Relaxed structures: TaSe2

Sheets with different numbers of (0001) layers were taken from layered TaSe2, stacked as in the bulk. Each sheet stands free in vacuum, and its atoms and in-plane lattice relaxed.

TaSe2 (P-6m2), relaxed in r2SCAN+rVV10:
{"group": "P-6m2", "cell": {"a": 3.452, "c": 25.758}, "sites": [["Se", "2g", 0, 0, 0.4355], ["Se", "2h", "1/3", "2/3", 0.0644], ["Se", "2i", "2/3", "1/3", 0.1846], ["Se", "2i", "2/3", "1/3", 0.3135], ["Ta", "1a", 0, 0, 0], ["Ta", "1d", "1/3", "2/3", 0.5], ["Ta", "2g", 0, 0, 0.249]]}

A sheet of TaSe2 (P-6m2), 1 layer, relaxed in r2SCAN+D3(BJ):
3
Lattice="3.455 0 0 -1.7275 2.9922 0 0 0 16.3844" pbc="T T F"
Se 0 1.995 6.533
Ta 0 0 8.192
Se 0 1.995 9.852

A sheet of TaSe2 (P-6m2), 1 layer, relaxed in rVV10:
3
Lattice="3.4985 0 0 -1.7493 3.0298 0 0 0 16.3844" pbc="T T F"
Se 0 2.02 6.501
Ta 0 0 8.192
Se 0 2.02 9.884

A sheet of TaSe2 (P-6m2), 1 layer, relaxed in r2SCAN+rVV10:
3
Lattice="3.4539 0 0 -1.727 2.9912 0 0 0 16.3844" pbc="T T F"
Se 0 1.994 6.533
Ta 0 0 8.192
Se 0 1.994 9.851

A sheet of TaSe2 (P-6m2), 2 layers, relaxed in r2SCAN+D3(BJ):
6
Lattice="3.4518 0 0 -1.7259 2.9893 0 0 0 22.8172" pbc="T T F"
Se 0 1.993 6.547
Ta 0 0 8.212
Se 0 1.993 9.865
Se 1.726 0.996 12.951
Ta 0 0 14.604
Se 1.726 0.996 16.269

A sheet of TaSe2 (P-6m2), 2 layers, relaxed in rVV10:
6
Lattice="3.4979 0 0 -1.749 3.0293 0 0 0 22.8172" pbc="T T F"
Se 0 2.02 6.501
Ta 0 0 8.199
Se 0 2.02 9.885
Se 1.749 1.01 12.931
Ta 0 0 14.617
Se 1.749 1.01 16.315

A sheet of TaSe2 (P-6m2), 2 layers, relaxed in r2SCAN+rVV10:
6
Lattice="3.4526 0 0 -1.7263 2.99 0 0 0 22.8172" pbc="T T F"
Se 0 1.993 6.537
Ta 0 0 8.202
Se 0 1.993 9.857
Se 1.726 0.997 12.959
Ta 0 0 14.614
Se 1.726 0.997 16.279

A sheet of TaSe2 (P-6m2), 3 layers, relaxed in r2SCAN+D3(BJ):
9
Lattice="3.4505 0 0 -1.7253 2.9882 0 0 0 29.3092" pbc="T T F"
Se 0 1.992 6.577
Ta 0 0 8.243
Se 0 1.992 9.896
Se 1.725 0.996 12.971
Ta 0 0 14.626
Se 1.725 0.996 16.287
Se 0 0 19.407
Ta 0 1.992 21.062
Se 0 0 22.727

A sheet of TaSe2 (P-6m2), 3 layers, relaxed in rVV10:
9
Lattice="3.4976 0 0 -1.7488 3.029 0 0 0 29.3092" pbc="T T F"
Se 0 2.019 6.51
Ta 0 0 8.209
Se 0 2.019 9.895
Se 1.749 1.01 12.934
Ta 0 0 14.621
Se 1.749 1.01 16.317
Se 0 0 19.412
Ta 0 2.019 21.101
Se 0 0 22.798

A sheet of TaSe2 (P-6m2), 3 layers, relaxed in r2SCAN+rVV10:
9
Lattice="3.4521 0 0 -1.7261 2.9896 0 0 0 29.3092" pbc="T T F"
Se 0 1.993 6.555
Ta 0 0 8.221
Se 0 1.993 9.875
Se 1.726 0.997 12.97
Ta 0 0 14.627
Se 1.726 0.997 16.289
Se 0 0 19.427
Ta 0 1.993 21.084
Se 0 0 22.749

A sheet of TaSe2 (P-6m2), 4 layers, relaxed in r2SCAN+D3(BJ):
12
Lattice="3.4499 0 0 -1.7249 2.9877 0 0 0 35.7988" pbc="T T F"
Se 0 1.992 6.604
Ta 0 0 8.271
Se 0 1.992 9.924
Se 1.725 0.996 12.997
Ta 0 0 14.653
Se 1.725 0.996 16.313
Se 0 0 19.428
Ta 0 1.992 21.087
Se 0 0 22.747
Se 1.725 0.996 25.874
Ta 0 0 27.53
Se 1.725 0.996 29.194

A sheet of TaSe2 (P-6m2), 4 layers, relaxed in rVV10:
12
Lattice="3.4974 0 0 -1.7487 3.0288 0 0 0 35.7988" pbc="T T F"
Se 0 2.019 6.513
Ta 0 0 8.213
Se 0 2.019 9.899
Se 1.749 1.01 12.94
Ta 0 0 14.629
Se 1.749 1.01 16.324
Se 0 0 19.415
Ta 0 2.019 21.108
Se 0 0 22.801
Se 1.749 1.01 25.902
Ta 0 0 27.591
Se 1.749 1.01 29.287

A sheet of TaSe2 (P-6m2), 4 layers, relaxed in r2SCAN+rVV10:
12
Lattice="3.4521 0 0 -1.726 2.9896 0 0 0 35.7988" pbc="T T F"
Se 0 1.993 6.576
Ta 0 0 8.242
Se 0 1.993 9.897
Se 1.726 0.997 12.985
Ta 0 0 14.642
Se 1.726 0.997 16.304
Se 0 0 19.437
Ta 0 1.993 21.097
Se 0 0 22.759
Se 1.726 0.997 25.902
Ta 0 0 27.559
Se 1.726 0.997 29.222
